Ru5CoNi2 (I4/mmm)

This crystal was built from Rh5CoNi2 (I4/mmm) by replacing Rh by Ir, then replacing Ir by Ru.

How was it computed?
We optimised the atoms and lattice with plane-wave PBEsol in VASP, keeping the symmetry. For comparison we relaxed it with the machine-learned potential PET-OMat-S.

Computing times, on virtual CPUs of a shared Intel Xeon server
Method | k-points | One run
PBEsol (VASP) | 10×10×10 | not given
MS2 (GPAW) | 10×10×10 | 15 min on 8 CPUs
PET-OMat-S | n/a | under 1 s on 1 CPU
PBEsol+DMFT (w2dynamics) | 10×10×10 | not given
One run is the wall time to compute the 8-atom cell from scratch, at fixed geometry with those k-points, plus any analysis of its bands, orbitals and charges, which differs between methods. DMFT's k-points and times are for primitive cells, which can have fewer atoms, and one run covers its bands and all the iterations of its loop.

The anisotropy is the energy with the spins across an axis, as a mean over such directions, less that with them along it. Here that axis is the crystal's main axis of symmetry. It is the spin-orbit part alone, with no dipolar or shape energy, for a perfectly ordered crystal at 0 K, from the magnetic force theorem on a finer k-mesh than the one listed (in the first method, 17×17×17). In tests on 17 metals, PBEsol gave the measured sign for 16, but came within a factor of two for only 10. Bulk Ru5CoNi2 was computed with parallel spins. At its relaxed geometry under PBEsol, one antiparallel start ends about 15 meV per magnetic atom higher, and no other order was tried.

Where are the atoms?
The crystal is tetragonal (I4/mmm). Its primitive cell in POSCAR format:
Ru5CoNi2
1.0
-2.5956 2.5956 3.6541
2.5956 -2.5956 3.6541
2.5956 2.5956 -3.6541
Co Ni Ru
1 2 5
Direct
0 0 0
0.5 0 0.5
0 0.5 0.5
0.5 0.5 0
0.5 0.5 0.5
0.5 0 0
0 0 0.5
0 0.5 0

What does the calculation predict?
Method | Formation energy (eV/atom) | Spin moment per atom (μB) | Volume per atom (Å³) | Magnetocrystalline anisotropy (positive for an easy axis), in meV/atom
PBEsol | 0.184 | 0.21 | 12.31 | 0.001
PET-OMat-S | 0.188 | n/a | 12.77 | n/a

It has no band gap in PBEsol, and the states at the Fermi level are mainly Ru d. Dynamical mean-field theory (PBEsol+DMFT in w2dynamics; U = 7.3 eV and J = 0.88 eV on Co d; U = 8.5 eV and J = 0.93 eV on Ni d; U = 4.7 eV and J = 0.62 eV on Ru d) describes the paramagnet at 600 K. Such results depend on U and J. The paramagnet is a metal whose quasiparticles are damped, so its mass enhancement is rough. It has a mass enhancement of 1.8 and unscreened d moments of up to 0.9 μB.

What is known of its stability?
At 0 K, PET-OMat-S finds no imaginary vibration in a supercell of 64 atoms. In PBEsol it is unstable against its elements.